Computed properties of Sb3AlAs2P2 (Pm)

This crystal was derived from In3AlAs4 (Pmm2; itself made from InAs by substitution) by replacing In by Sb, then making a 2 + 2 superlattice of As and P (100) planes (on the ordered crystal's own axes).

Structure relaxed by PBE in the program VASP. Relaxed separately: the machine-learned potential MACE-MPA-0.

Computing times, on virtual CPUs of a shared server
Method | k-points | One run
PBE (VASP) | 8×4×3 | 3.5 min on 1 CPU
TPSS (VASP) | 8×4×3 | 6.9 min on 2 CPUs
MACE-MPA-0 | n/a | under 1 s on 1 CPU
One run is the wall time to compute the 16-atom cell from scratch, at fixed geometry with those k-points, plus any analysis of its bands, orbitals and charges, which differs between methods.

The density of states is a broadened average over interpolated bands, and can be 20% or more from the value at the Fermi level itself. The formation energy's elemental references include orthorhombic P.

The crystal is monoclinic, Pm (No. 6), with a = 4.347 Å, b = 11.090 Å, c = 7.992 Å, β = 90.1°. Its sites are Al 1b (0.321, 1/2, 0.242), 1b (0.263, 1/2, 0.758); P 1a (0.923, 0, 0.003), 1b (0.966, 1/2, 0.009), 2c (0.427, 0.2751, 0.246); As 1a (0.910, 0, 0.498), 1b (0.964, 1/2, 0.490), 2c (0.418, 0.2736, 0.753); Sb 2c (0.837, 0.2624, 0.008), 2c (0.819, 0.2598, 0.493), 1a (0.329, 0, 0.242), 1a (0.321, 0, 0.759).

Method | Formation energy (eV/atom) | Volume per atom (Å³) | Bulk modulus (GPa) | Density of states within 0.4 eV of E_F (states/eV per atom)
PBE | 0.011 | 24.08 | n/a | 0.25
MACE-MPA-0 | −0.001 | 24.53 | 42 | n/a

It has no band gap in PBE.

At 0 K, MACE-MPA-0 finds no imaginary vibration in a supercell of 64 atoms.